Relaxed structures: Ta2CN

One point defect at a time was put into Ta2CN: C-on-N antisite; Ta vacancy. The perfect cell has 32 atoms. Its lattice was held, and the atoms relaxed.

A neutral C-on-N antisite in Ta2CN (Cmc21), 32-atom cell, relaxed in r2SCAN:
32
Lattice="-5.7355 0 -5.1806 5.7355 0 -5.1806 0 -5.9757 5.1806" pbc="T T T"
C 0 -0.754 -8.643
N 0.001 -2.248 -6.042
Ta -1.449 -3.736 -5.183
Ta 1.443 -3.734 -5.183
Ta -4.311 -0.742 -5.184
Ta -1.425 -0.742 -5.184
Ta 1.43 -0.747 -5.183
Ta 4.305 -0.747 -5.183
C -2.868 -3.729 -3.455
C 2.868 -3.733 -3.476
C 0 -0.754 -3.463
N -2.868 -0.745 -3.455
N 0 -3.727 -3.435
N 2.868 -0.748 -3.431
Ta -1.424 -5.231 -2.588
Ta 1.432 -5.228 -2.589
Ta -4.293 -2.241 -2.589
Ta -1.443 -2.241 -2.589
Ta 1.442 -2.243 -2.587
Ta 4.294 -2.243 -2.587
N -2.868 -5.232 -0.85
C -0.01 -5.227 -0.875
C 2.868 -5.231 -0.85
C -2.868 -2.25 -0.873
N -0.001 -2.248 -0.862
C 2.868 -2.226 -0.871
Ta -1.443 -3.734 -0.003
Ta 1.449 -3.736 -0.002
N 0 -3.727 1.746
Ta -1.432 -5.228 2.591
Ta 1.424 -5.231 2.592
C 0.01 -5.227 4.305

A neutral C-on-N antisite in Ta2CN (Cmc21), 32-atom cell, relaxed in PBEsol:
32
Lattice="-5.7131 0 -5.1527 5.7131 0 -5.1527 0 -5.9427 5.1527" pbc="T T T"
C -0.001 -0.75 -8.595
N 0.001 -2.235 -6.011
Ta -1.44 -3.714 -5.154
Ta 1.436 -3.714 -5.155
Ta -4.292 -0.738 -5.156
Ta -1.421 -0.738 -5.156
Ta 1.425 -0.743 -5.155
Ta 4.288 -0.743 -5.155
C 2.857 -3.712 -3.455
C -2.857 -3.71 -3.435
N 0 -3.708 -3.418
N -2.857 -0.741 -3.437
C 0.001 -0.75 -3.442
N 2.857 -0.743 -3.415
Ta -1.421 -5.202 -2.575
Ta 1.427 -5.2 -2.576
Ta -4.278 -2.228 -2.576
Ta -1.435 -2.228 -2.576
Ta 1.435 -2.231 -2.574
Ta 4.279 -2.231 -2.574
C -0.009 -5.198 -0.869
C -2.857 -2.237 -0.868
N -0.001 -2.235 -0.858
C 2.857 -2.215 -0.865
N -2.857 -5.203 -0.848
C 2.857 -5.202 -0.848
Ta -1.436 -3.714 -0.002
Ta 1.44 -3.714 -0.001
N 0 -3.708 1.735
Ta -1.427 -5.2 2.576
Ta 1.421 -5.202 2.578
C 0.009 -5.198 4.284

A neutral Ta vacancy in Ta2CN (Cmc21), 32-atom cell, relaxed in r2SCAN:
31
Lattice="-5.7355 0 -5.1806 5.7355 0 -5.1806 0 -5.9757 5.1806" pbc="T T T"
C -0.008 -0.74 -8.643
N 0.075 -2.393 -6.13
Ta -1.432 -3.718 -5.237
Ta 1.447 -3.743 -5.156
Ta 1.325 -0.756 -5.183
Ta -4.202 -0.742 -5.176
Ta 4.312 -0.746 -5.174
C 2.911 -3.754 -3.476
C -2.822 -3.733 -3.462
N -0.04 -3.712 -3.463
N 2.869 -0.754 -3.435
C 0.02 -0.739 -3.361
N -2.911 -0.749 -3.301
Ta 1.426 -5.264 -2.598
Ta -1.432 -5.181 -2.551
Ta 4.29 -2.291 -2.553
Ta -4.302 -2.203 -2.595
Ta -1.45 -2.194 -2.571
Ta 1.434 -2.222 -2.614
C 0.071 -5.051 -0.969
C 2.809 -2.391 -0.961
N -2.929 -5.108 -0.939
N 2.862 -5.258 -0.818
C -2.878 -2.227 -0.842
N 0.004 -2.223 -0.835
Ta -1.44 -3.751 -0.055
Ta 1.446 -3.727 0.056
N -0.038 -3.731 1.736
Ta -1.426 -5.273 2.611
Ta 1.422 -5.252 2.572
C 0.014 -5.239 4.32

A neutral Ta vacancy in Ta2CN (Cmc21), 32-atom cell, relaxed in PBEsol:
31
Lattice="-5.7131 0 -5.1527 5.7131 0 -5.1527 0 -5.9427 5.1527" pbc="T T T"
C 0 -0.736 -8.604
N 0.07 -2.374 -6.092
Ta -1.425 -3.692 -5.199
Ta -4.182 -0.738 -5.153
Ta 1.32 -0.75 -5.158
Ta 1.44 -3.722 -5.14
Ta 4.293 -0.742 -5.146
C 2.896 -3.726 -3.453
C -2.815 -3.713 -3.441
N -0.037 -3.701 -3.44
N 2.853 -0.749 -3.428
N -2.899 -0.744 -3.281
C 0.016 -0.737 -3.339
Ta 1.422 -5.225 -2.582
Ta -4.284 -2.202 -2.578
Ta -1.443 -2.186 -2.565
Ta 1.427 -2.217 -2.597
Ta -1.427 -5.167 -2.536
Ta 4.276 -2.263 -2.537
C 0.059 -5.041 -0.953
N -2.915 -5.082 -0.93
C 2.808 -2.366 -0.949
N 2.847 -5.225 -0.816
C -2.866 -2.215 -0.839
N 0.009 -2.214 -0.833
Ta -1.433 -3.736 -0.044
Ta 1.439 -3.708 0.044
N -0.036 -3.708 1.727
Ta -1.421 -5.24 2.588
Ta 1.419 -5.213 2.56
C 0.013 -5.21 4.296
